Tetragonal ScPb2TaO6 from first principles

This crystal was modelled from ScPb2TaO6 (I4/m) by rearranging the Sc and Ta atoms into a pattern of space group P4/mbm.

Method
We optimised the atoms and lattice with plane-wave HSE06 in VASP, keeping the symmetry. For comparison we relaxed it with r2SCAN (VASP) and the machine-learned potential SevenNet-l3i5.

Computing times, on virtual CPUs of a shared Intel Xeon server
Method | k-points | One run
HSE06 (VASP) | 3×3×2 | 18 min on 16 CPUs
r2SCAN (VASP) | 4×4×3 | 4.9 min on 2 CPUs
mBJ (VASP) | 4×4×3 | 5.4 min on 2 CPUs
DD-r2SCANH (VASP) | 2×2×2 | 6.7 min on 16 CPUs
SevenNet-l3i5 | n/a | 1.6 s on 1 CPU
One run is the wall time to compute the 20-atom cell from scratch, at fixed geometry with those k-points, plus any analysis of its bands, orbitals and charges, which differs between methods. One run of DD-r2SCANH (VASP) leaves out the run for its permittivity. Semilocal runs correct the energies, forces and stresses of HSE06 (VASP) for a coarse k-mesh, and a single run's time leaves them out.

Spin-orbit coupling is left out of the properties listed below, though the crystal holds Pb. The HSE06 k-mesh is coarse, which can put its gap about 0.05 eV off.

Structure
The crystal is tetragonal (P4/mbm). Its primitive cell in extended XYZ format, in Å:
20
Lattice="0 5.6981 0 5.6981 0 0 0 0 -8.2342" pbc="T T T"
O 0 0 -6.038
O 2.849 2.849 -2.092
O 0 0 -2.092
O 2.849 2.849 -6.038
O 1.077 1.773 -8.182
O 4.255 4.292 -4.065
O 1.443 1.406 -4.065
O 4.622 3.926 -8.182
O 3.926 1.077 -8.182
O 1.406 4.255 -4.065
O 4.292 1.443 -4.065
O 1.773 4.622 -8.182
Sc 0 0 -8.182
Sc 2.849 2.849 -8.182
Ta 2.849 2.849 -4.065
Ta 0 0 -4.065
Pb 0 2.849 -6.313
Pb 2.849 0 -1.817
Pb 2.849 0 -6.313
Pb 0 2.849 -1.817

Properties
Method | Band gap (eV) | Formation energy (eV/atom) | Volume per atom (Å³) | Harmonic-mean hole mass (m_e)
HSE06 | 2.83 | −2.432 | 13.37 | n/a
r2SCAN | 2.16 | −2.608 | 13.45 | 0.73
SevenNet-l3i5 | n/a | −2.354 | 13.77 | n/a

In HSE06 the gap is direct in this ordered cell; the valence edge is mainly O p and Pb s; the conduction edge is mainly Ta d.

Experiment
A sample of this composition has been made, with a cell that fits Fm-3m (Caranoni et al., 1993).

Stability
At 0 K, SevenNet-l3i5 finds it unstable, with imaginary vibration at the zone centre (down to 113i cm⁻¹). In HSE06 another ordering, of space group I4/m, lies 18 meV/atom lower.